Relaxed structures: W2S3Te

In a sheet of W2S3Te, every W atom was replaced by Nb or Mo. Each began in the structure of W2S3Te, and the atoms and the in-plane lattice relaxed within its symmetry.

A sheet of W2S3Te, relaxed in GAM (VASP):
6
Lattice="3.2189 0 0 0 5.526 0 0 0 16.5359" pbc="T T F"
Te 1.609 4.331 6.496
S 0 1.569 6.936
W 1.609 0.671 8.466
W 0 3.387 8.474
S 0 1.557 10.026
S 1.609 4.334 9.977

A sheet of W2S3Te, relaxed in LDA (GPAW):
6
Lattice="3.2062 0 0 0 5.5103 0 0 0 16.5359" pbc="T T F"
Te 1.603 4.319 6.536
S 0 1.565 6.936
W 1.603 0.674 8.461
W 0 3.372 8.47
S 0 1.553 10.016
S 1.603 4.323 9.957

A sheet of W2S3Te, relaxed in HSEsol (VASP):
6
Lattice="3.2179 0 0 0 5.5323 0 0 0 16.5359" pbc="T T F"
Te 1.609 4.337 6.541
S 0 1.57 6.943
W 1.609 0.677 8.462
W 0 3.385 8.467
S 0 1.56 10.011
S 1.609 4.339 9.952

A sheet of W2S3Te, relaxed in WC (SIESTA):
6
Lattice="3.2577 0 0 0 5.5878 0 0 0 16.5359" pbc="T T F"
Te 1.629 4.382 6.492
S 0 1.586 6.928
W 1.629 0.687 8.467
W 0 3.416 8.474
S 0 1.576 10.042
S 1.629 4.381 9.973

A sheet of Nb2S3Te, relaxed in r2SCAN (VASP):
6
Lattice="3.4379 0 0 0 5.9505 0 0 0 16.5578" pbc="T T F"
Te 1.719 4.669 6.555
S 0 1.686 6.932
Nb 1.719 0.801 8.476
Nb 0 3.569 8.521
S 1.719 4.694 9.884
S 0 1.648 10.053

A sheet of Nb2S3Te, relaxed in PBEsol (VASP):
6
Lattice="3.2851 0 0 0 5.8942 0 0 0 16.5578" pbc="T T F"
Te 1.643 4.653 6.467
S 0 1.673 6.934
Nb 1.643 0.755 8.485
Nb 0 3.535 8.522
S 1.643 4.626 9.939
S 0 1.665 10.073

A sheet of Nb2S3Te, relaxed in GAM (VASP):
6
Lattice="3.2891 0 0 0 5.9208 0 0 0 16.5578" pbc="T T F"
Te 1.645 4.671 6.41
S 0 1.69 6.956
Nb 1.645 0.744 8.492
Nb 0 3.567 8.531
S 1.645 4.634 9.96
S 0 1.676 10.072

A sheet of Nb2S3Te, relaxed in LDA (GPAW):
6
Lattice="3.2735 0 0 0 5.8309 0 0 0 16.5578" pbc="T T F"
Te 1.637 4.597 6.48
S 0 1.654 6.954
Nb 1.637 0.723 8.49
Nb 0 3.528 8.513
S 1.637 4.569 9.938
S 0 1.654 10.046

A sheet of Nb2S3Te, relaxed in r2SCAN+rVV10 (VASP):
6
Lattice="3.4398 0 0 0 5.9496 0 0 0 16.5578" pbc="T T F"
Te 1.72 4.668 6.55
S 0 1.687 6.918
Nb 1.72 0.8 8.473
Nb 0 3.572 8.52
S 1.72 4.692 9.898
S 0 1.647 10.061

A sheet of Nb2S3Te, relaxed in HSE06 (VASP):
6
Lattice="3.4071 0 0 0 5.9119 0 0 0 16.5578" pbc="T T F"
Te 1.704 4.636 6.577
S 0 1.674 6.927
Nb 1.704 0.804 8.478
Nb 0 3.53 8.513
S 1.704 4.678 9.878
S 0 1.635 10.047

A sheet of Nb2S3Te, relaxed in HSEsol (VASP):
6
Lattice="3.3579 0 0 0 5.8548 0 0 0 16.5578" pbc="T T F"
Te 1.679 4.601 6.559
S 0 1.661 6.935
Nb 1.679 0.788 8.474
Nb 0 3.506 8.52
S 1.679 4.616 9.886
S 0 1.621 10.047

A sheet of Nb2S3Te, relaxed in WC (SIESTA):
6
Lattice="3.3224 0 0 0 5.9157 0 0 0 16.5578" pbc="T T F"
Te 1.661 4.664 6.455
S 0 1.679 6.932
Nb 1.661 0.756 8.488
Nb 0 3.556 8.525
S 1.661 4.644 9.943
S 0 1.669 10.079

A sheet of Mo2S3Te, relaxed in GAM (VASP):
6
Lattice="3.2309 0 0 0 5.5488 0 0 0 16.5154" pbc="T T F"
Te 1.615 4.349 6.491
S 0 1.576 6.932
Mo 1.615 0.676 8.452
Mo 0 3.398 8.461
S 1.615 4.352 9.947
S 0 1.564 10.002

A sheet of Mo2S3Te, relaxed in LDA (GPAW):
6
Lattice="3.2004 0 0 0 5.5022 0 0 0 16.5154" pbc="T T F"
Te 1.6 4.313 6.531
S 0 1.562 6.925
Mo 1.6 0.674 8.446
Mo 0 3.366 8.456
S 1.6 4.316 9.934
S 0 1.551 9.993

A sheet of Mo2S3Te, relaxed in r2SCAN+rVV10 (VASP):
6
Lattice="3.2627 0 0 0 5.616 0 0 0 16.5154" pbc="T T F"
Te 1.631 4.404 6.518
S 0 1.594 6.929
Mo 1.631 0.69 8.449
Mo 0 3.432 8.453
S 1.631 4.404 9.933
S 0 1.585 10.002

A sheet of Mo2S3Te, relaxed in HSE06 (VASP):
6
Lattice="3.2372 0 0 0 5.5703 0 0 0 16.5154" pbc="T T F"
Te 1.619 4.368 6.532
S 0 1.581 6.934
Mo 1.619 0.684 8.448
Mo 0 3.405 8.452
S 1.619 4.368 9.928
S 0 1.572 9.991

A sheet of Mo2S3Te, relaxed in HSEsol (VASP):
6
Lattice="3.2109 0 0 0 5.5233 0 0 0 16.5154" pbc="T T F"
Te 1.605 4.331 6.537
S 0 1.568 6.935
Mo 1.605 0.677 8.447
Mo 0 3.377 8.452
S 1.605 4.331 9.927
S 0 1.558 9.987

A sheet of Mo2S3Te, relaxed in WC (SIESTA):
6
Lattice="3.2513 0 0 0 5.583 0 0 0 16.5154" pbc="T T F"
Te 1.626 4.379 6.487
S 0 1.584 6.917
Mo 1.626 0.686 8.451
Mo 0 3.413 8.459
S 0 1.575 10.018
S 1.626 4.377 9.952
